Computed properties of BiMn2InO6 (R3)

This crystal was built from BiMn2SbO6 (R3; itself made from BiFeO3 by substitution) by replacing Sb by In.

The geometry is from PBE (VASP, 520 eV cutoff) under symmetry constraints. Single-point runs followed with the hybrid HSE06 (VASP). Values from the machine-learned potential CHGNet 0.3.0 follow a separate relaxation.

Computing times, on virtual CPUs of a shared server
Method | k-points | One run
PBE (VASP) | 5×5×5 | 3.5 min on 2 CPUs
r2SCAN (VASP) | 5×5×5 | 3.6 min on 4 CPUs
HSE06 (VASP) | 3×3×3 | 21 min on 8 CPUs
CHGNet 0.3.0 | n/a | under 1 s on 1 CPU
One run is the wall time to compute the 10-atom cell from scratch, at fixed geometry with those k-points, plus any analysis of its bands, orbitals and charges, which differs between methods.

The HSE06 k-mesh misses a band edge, which was reached by a step of 0.54 eV along the PBE bands. Spin-orbit coupling is left out of the properties listed below, though the crystal holds Bi. The formation energy's elemental references include antiferromagnetic fcc Mn. Bulk BiMn2InO6 was computed with parallel spins. At its relaxed geometry under PBE, one antiparallel start ends about 170 meV per magnetic atom higher, and no other order was tried.

Method | Band gap (eV) | Formation energy (eV/atom) | Spin moment per atom (μB) | Volume per atom (Å³)
PBE | 0.00 | −1.493 | 0.80 | 12.08
HSE06 | 0.44 | n/a | 0.80 | n/a
CHGNet 0.3.0 | n/a | n/a | n/a | 12.60

It has no band gap in PBE.

At 0 K, CHGNet 0.3.0 finds no imaginary vibration in a supercell of 80 atoms.

data_BiMn2InO6
_symmetry_space_group_name_H-M 'R3'
_symmetry_Int_Tables_number 146
_cell_length_a 5.455
_cell_length_b 5.455
_cell_length_c 14.064
_cell_angle_alpha 90
_cell_angle_beta 90
_cell_angle_gamma 120
loop_
_atom_site_label
_atom_site_fract_x
_atom_site_fract_y
_atom_site_fract_z
O1 0.3111 0.2733 0.1222
O2 0.0939 0.3401 0.2869
Mn1 0 0 0.2147
Mn2 0 0 0.7162
In1 0 0 0.502
Bi1 0 0 0.9936